Relaxed structures: KHF2

In KHF2, a fraction x of the K atoms was replaced by Cs. Every composition used one cell of 8 atoms with 2 of these sites, and the atoms and the lattice relaxed.

KHF2 (I4/mcm), relaxed in RPBE (SIESTA):
{"group": "I4/mcm", "cell": {"a": 5.889, "c": 7.147}, "sites": [["F", "8h", 0.1394, 0.3606, 0.5], ["H", "4d", 0, 0.5, 0], ["K", "4a", 0, 0, 0.25]]}

CsKH2F4 (I422), unstable to distortion according to a learned potential, relaxed in r2SCAN (GPAW):
{"group": "I422", "cell": {"a": 5.939, "c": 7.414}, "sites": [["Cs", "2b", 0, 0, 0.5], ["F", "8j", 0.1358, 0.3642, 0.25], ["H", "4d", 0, 0.5, 0.25], ["K", "2a", 0, 0, 0]]}

CsKH2F4 (I422), unstable to distortion according to a learned potential, relaxed in RPBE (SIESTA):
{"group": "I422", "cell": {"a": 6.185, "c": 7.695}, "sites": [["Cs", "2b", 0, 0, 0.5], ["F", "8j", 0.1329, 0.3671, 0.25], ["H", "4d", 0, 0.5, 0.25], ["K", "2a", 0, 0, 0]]}

CsHF2 (I4/mcm), relaxed in RPBE (SIESTA):
{"group": "I4/mcm", "cell": {"a": 6.388, "c": 8.124}, "sites": [["Cs", "4a", 0, 0, 0.25], ["F", "8h", 0.1288, 0.3712, 0.5], ["H", "4d", 0, 0.5, 0]]}
